SrGdCuSe3 (Pnma)

The starting structure is Materials Project mp-1190889.

VASP relaxed the atoms and the lattice in PBE+U, with PBE PAW potentials (Cu, Se, Sr_sv, Gd), a 520 eV cutoff, Gaussian smearing of 0.05 eV, U = 6 eV on Gd f and 2×6×2 k-points along the computed cell's own vectors. The spins are collinear and spin–orbit coupling is left out, so no moment has an orbital part. An atom's moment is the part within a sphere round it, so the atoms' moments needn't add up to the cell's. In a test, a search of spin orders like the one below ended with antiparallel spins for three in four known antiferromagnets, and with parallel ones for seven in eight ferromagnets.

Computing times, on virtual CPUs of a shared server
Method | k-points | Work | Runs | Total CPU time
PBE+U (VASP) | 2×6×2 | 1 cell of 24 atoms, relaxed | 4 | 33 h
A total includes any relaxation, mostly from another method's geometry, and further runs for band edges, spin states, other properties or references, whose cells and meshes can differ.

The PBE+U formation energy is against the pure elements, each relaxed by the same method. It includes the fitted corrections of Wang et al. (2021) that the Materials Project uses: −0.472 eV for each Se. In a test on known compounds, such values lay typically 0.05 eV per atom from measured enthalpies, and over 0.18 in one case of ten. It doesn't show whether the crystal is stable against other compounds.

Property | Method and value
Net spin moment of the 24-atom cell | PBE+U gives 28.00 μB
Formation energy | PBE+U gives −1.779 eV/atom
Volume | PBE+U gives 25.40 Å³ per atom

In PBE+U the state given has parallel spins, and a gap at the computed k-points. Its spins started with sizes of 1 μB on Cu and 7 μB on Gd. The crystal was first relaxed from a start with parallel spins, and two other patterns of signs were then tried at that geometry. The first state is the one given. The nearest other had antiparallel spins that cancel, and lay within 1 meV per atom of Gd of it, above or below. So small a difference leaves the true order open. The relaxation kept the symmetry of the atoms and their starting spins. Any distortions of under 0.02 Å were then averaged out.

The crystal is orthorhombic, Pnma (No. 62), with a = 10.826 Å, b = 4.128 Å, c = 13.643 Å. These and the sites are of the conventional cell, and the computed one has 24 atoms.

Element | Site | Position | Spin moment in PBE+U (μB)
Cu | 4c | 0.2345, 1/4, 0.7236 | −0.01
Se | 4c | 0.2658, 1/4, 0.3299 | −0.02
Se | 4c | 0.0496, 1/4, 0.6158 | −0.02
Se | 4c | 0.0926, 3/4, 0.1065 | −0.03
Sr | 4c | 0.2767, 1/4, 0.0016 | 0.00
Gd | 4c | 0.0199, 1/4, 0.2425 | 6.87

The measured lattice constant b is 4.1079 Å (quoted by Habibullayev et al., 2023), while PBE+U gives 4.128 Å. The measured lattice constant a is 10.681 Å (quoted by Habibullayev et al., 2023), while PBE+U gives 10.826 Å. The measured lattice constant c is 13.4921 Å (quoted by Habibullayev et al., 2023), while PBE+U gives 13.643 Å.